Relaxed structures: BaMgAl

In BaMgAl, every Mg atom was replaced by Sc, Cd or In. Each began in the structure of BaMgAl, and the atoms and the lattice relaxed within its symmetry.

BaMgAl (I4/mmm), relaxed in optB88-vdW (VASP):
{"group": "I4/mmm", "cell": {"a": 4.8, "c": 16.385}, "sites": [["Al", "4e", 0, 0, 0.4015], ["Ba", "4e", 0, 0, 0.1741], ["Mg", "4c", 0, 0.5, 0]]}

BaMgAl (I4/mmm), relaxed in vdW-DF3-opt2 (Quantum ESPRESSO):
{"group": "I4/mmm", "cell": {"a": 4.791, "c": 16.29}, "sites": [["Al", "4e", 0, 0, 0.4015], ["Ba", "4e", 0, 0, 0.1746], ["Mg", "4c", 0, 0.5, 0]]}

BaScAl (I4/mmm), relaxed in PBEsol (our DFT code):
{"group": "I4/mmm", "cell": {"a": 4.899, "c": 15.556}, "sites": [["Al", "4e", 0, 0, 0.4024], ["Ba", "4e", 0, 0, 0.1807], ["Sc", "4c", 0, 0.5, 0]]}

BaScAl (I4/mmm), relaxed in r2SCAN+SOC (our DFT code):
{"group": "I4/mmm", "cell": {"a": 5.009, "c": 15.721}, "sites": [["Al", "4e", 0, 0, 0.4048], ["Ba", "4e", 0, 0, 0.1789], ["Sc", "4c", 0, 0.5, 0]]}

BaScAl (I4/mmm), relaxed in HSE06 (our DFT code):
{"group": "I4/mmm", "cell": {"a": 5.008, "c": 15.801}, "sites": [["Al", "4e", 0, 0, 0.4049], ["Ba", "4e", 0, 0, 0.1784], ["Sc", "4c", 0, 0.5, 0]]}

BaCdAl (I4/mmm), relaxed in PBEsol (our DFT code):
{"group": "I4/mmm", "cell": {"a": 4.605, "c": 16.725}, "sites": [["Al", "4e", 0, 0, 0.4039], ["Ba", "4e", 0, 0, 0.1685], ["Cd", "4c", 0, 0.5, 0]]}

BaCdAl (I4/mmm), relaxed in r2SCAN+SOC (our DFT code):
{"group": "I4/mmm", "cell": {"a": 4.674, "c": 17.268}, "sites": [["Al", "4e", 0, 0, 0.4075], ["Ba", "4e", 0, 0, 0.1643], ["Cd", "4c", 0, 0.5, 0]]}

BaCdAl (I4/mmm), relaxed in HSE06 (our DFT code):
{"group": "I4/mmm", "cell": {"a": 4.676, "c": 17.618}, "sites": [["Al", "4e", 0, 0, 0.4082], ["Ba", "4e", 0, 0, 0.1623], ["Cd", "4c", 0, 0.5, 0]]}

BaInAl (I4/mmm), relaxed in PBEsol (our DFT code):
{"group": "I4/mmm", "cell": {"a": 4.62, "c": 17.04}, "sites": [["Al", "4e", 0, 0, 0.3942], ["Ba", "4e", 0, 0, 0.1641], ["In", "4c", 0, 0.5, 0]]}

BaInAl (I4/mmm), relaxed in optB88-vdW (VASP):
{"group": "I4/mmm", "cell": {"a": 4.705, "c": 17.116}, "sites": [["Al", "4e", 0, 0, 0.3921], ["Ba", "4e", 0, 0, 0.1644], ["In", "4c", 0, 0.5, 0]]}

BaInAl (I4/mmm), relaxed in vdW-DF3-opt2 (Quantum ESPRESSO):
{"group": "I4/mmm", "cell": {"a": 4.671, "c": 17.058}, "sites": [["Al", "4e", 0, 0, 0.3927], ["Ba", "4e", 0, 0, 0.1648], ["In", "4c", 0, 0.5, 0]]}

BaInAl (I4/mmm), relaxed in r2SCAN+SOC (our DFT code):
{"group": "I4/mmm", "cell": {"a": 4.704, "c": 17.292}, "sites": [["Al", "4e", 0, 0, 0.398], ["Ba", "4e", 0, 0, 0.1624], ["In", "4c", 0, 0.5, 0]]}

BaInAl (I4/mmm), relaxed in HSE06 (our DFT code):
{"group": "I4/mmm", "cell": {"a": 4.686, "c": 17.381}, "sites": [["Al", "4e", 0, 0, 0.3966], ["Ba", "4e", 0, 0, 0.1626], ["In", "4c", 0, 0.5, 0]]}

BaCdAl (I4/mmm), held on the lattice of BaMgAl, relaxed in r2SCAN (our DFT code):
{"group": "I4/mmm", "cell": {"a": 4.87, "c": 16.213}, "sites": [["Al", "4e", 0, 0, 0.4064], ["Ba", "4e", 0, 0, 0.1657], ["Cd", "4c", 0, 0.5, 0]]}

BaCdAl (I4/mmm), held on the lattice of BaMgAl, relaxed in PBEsol (our DFT code):
{"group": "I4/mmm", "cell": {"a": 4.778, "c": 16.174}, "sites": [["Al", "4e", 0, 0, 0.4047], ["Ba", "4e", 0, 0, 0.1668], ["Cd", "4c", 0, 0.5, 0]]}

BaCdAl (I4/mmm), held on the lattice of BaMgAl, relaxed in r2SCAN+SOC (our DFT code):
{"group": "I4/mmm", "cell": {"a": 4.873, "c": 16.17}, "sites": [["Al", "4e", 0, 0, 0.4064], ["Ba", "4e", 0, 0, 0.1659], ["Cd", "4c", 0, 0.5, 0]]}

BaCdAl (I4/mmm), held on the lattice of BaMgAl, relaxed in HSE06 (our DFT code):
{"group": "I4/mmm", "cell": {"a": 4.864, "c": 16.287}, "sites": [["Al", "4e", 0, 0, 0.4046], ["Ba", "4e", 0, 0, 0.1664], ["Cd", "4c", 0, 0.5, 0]]}
